Relaxed structures: TaCoSi

The crystal structure of TaCoSi was changed from Pnma to Cmcm or F-43m. The composition was held, and the atoms and the lattice relaxed within each structure's symmetry.

TaCoSi (Pnma), relaxed in r2SCAN (VASP):
{"group": "Pnma", "cell": {"a": 6.183, "b": 3.631, "c": 6.976}, "sites": [["Co", "4c", 0.1405, 0.25, 0.4359], ["Si", "4c", 0.2243, 0.75, 0.617], ["Ta", "4c", 0.0193, 0.25, 0.8201]]}

TaCoSi (Pnma), relaxed in PBEsol (VASP):
{"group": "Pnma", "cell": {"a": 6.16, "b": 3.624, "c": 6.961}, "sites": [["Co", "4c", 0.1414, 0.25, 0.4363], ["Si", "4c", 0.2247, 0.75, 0.6175], ["Ta", "4c", 0.0199, 0.25, 0.8201]]}

TaCoSi (Pnma), relaxed in LDA (GPAW):
{"group": "Pnma", "cell": {"a": 6.119, "b": 3.604, "c": 6.911}, "sites": [["Co", "4c", 0.1418, 0.25, 0.4363], ["Si", "4c", 0.2247, 0.75, 0.6175], ["Ta", "4c", 0.0199, 0.25, 0.8199]]}

TaCoSi (Pnma), relaxed in mBEEF (VASP):
{"group": "Pnma", "cell": {"a": 6.129, "b": 3.607, "c": 6.915}, "sites": [["Co", "4c", 0.1396, 0.25, 0.4362], ["Si", "4c", 0.2249, 0.75, 0.6171], ["Ta", "4c", 0.0193, 0.25, 0.8201]]}

TaCoSi (Pnma), relaxed in WC (SIESTA):
{"group": "Pnma", "cell": {"a": 6.164, "b": 3.636, "c": 6.967}, "sites": [["Co", "4c", 0.1413, 0.25, 0.4363], ["Si", "4c", 0.2258, 0.75, 0.6177], ["Ta", "4c", 0.0202, 0.25, 0.8197]]}

TaCoSi (Cmcm), relaxed in PBEsol (VASP):
{"group": "Cmcm", "cell": {"a": 3.544, "b": 9.016, "c": 4.88}, "sites": [["Co", "4a", 0, 0, 0], ["Si", "4c", 0, 0.4184, 0.25], ["Ta", "4c", 0, 0.2886, 0.75]]}

TaCoSi (F-43m), relaxed in PBEsol (VASP):
{"group": "F-43m", "cell": {"a": 5.574}, "sites": [["Co", "4c", 0.25, 0.25, 0.25], ["Si", "4b", 0, 0, 0.5], ["Ta", "4a", 0, 0, 0]]}

TaCoSi (F-43m), relaxed in LDA (GPAW):
{"group": "F-43m", "cell": {"a": 5.536}, "sites": [["Co", "4c", 0.25, 0.25, 0.25], ["Si", "4b", 0, 0, 0.5], ["Ta", "4a", 0, 0, 0]]}

TaCoSi (F-43m), relaxed in mBEEF (VASP):
{"group": "F-43m", "cell": {"a": 5.548}, "sites": [["Co", "4c", 0.25, 0.25, 0.25], ["Si", "4b", 0, 0, 0.5], ["Ta", "4a", 0, 0, 0]]}

TaCoSi (F-43m), relaxed in WC (SIESTA):
{"group": "F-43m", "cell": {"a": 5.578}, "sites": [["Co", "4c", 0.25, 0.25, 0.25], ["Si", "4b", 0, 0, 0.5], ["Ta", "4a", 0, 0, 0]]}
